Relaxed structures: MgAl2C2

Biaxial strain was applied to MgAl2C2 in the (0001) plane. Positive strain is tensile. The atoms and the rest of the lattice relaxed, so that the only stress is the imposed one.

MgAl2C2 (P-3m1), -1.2% biaxial strain in the (0001) plane, relaxed in PBEsol (VASP):
{"group": "P-3m1", "cell": {"a": 3.335, "c": 5.8}, "sites": [["Al", "2d", "1/3", "2/3", 0.3496], ["C", "2d", "1/3", "2/3", 0.7321], ["Mg", "1a", 0, 0, 0]]}

MgAl2C2 (P-3m1), +1.2% biaxial strain in the (0001) plane, relaxed in PBEsol (VASP):
{"group": "P-3m1", "cell": {"a": 3.416, "c": 5.741}, "sites": [["Al", "2d", "1/3", "2/3", 0.3501], ["C", "2d", "1/3", "2/3", 0.7299], ["Mg", "1a", 0, 0, 0]]}

MgAl2C2 (P-3m1), +2.4% biaxial strain in the (0001) plane, relaxed in PBEsol (VASP):
{"group": "P-3m1", "cell": {"a": 3.457, "c": 5.712}, "sites": [["Al", "2d", "1/3", "2/3", 0.3503], ["C", "2d", "1/3", "2/3", 0.7291], ["Mg", "1a", 0, 0, 0]]}

MgAl2C2 (P-3m1), +2.4% biaxial strain in the (0001) plane, other dimensions held, relaxed in PBEsol (VASP):
{"group": "P-3m1", "cell": {"a": 3.457, "c": 5.77}, "sites": [["Al", "2d", "1/3", "2/3", 0.3507], ["C", "2d", "1/3", "2/3", 0.728], ["Mg", "1a", 0, 0, 0]]}
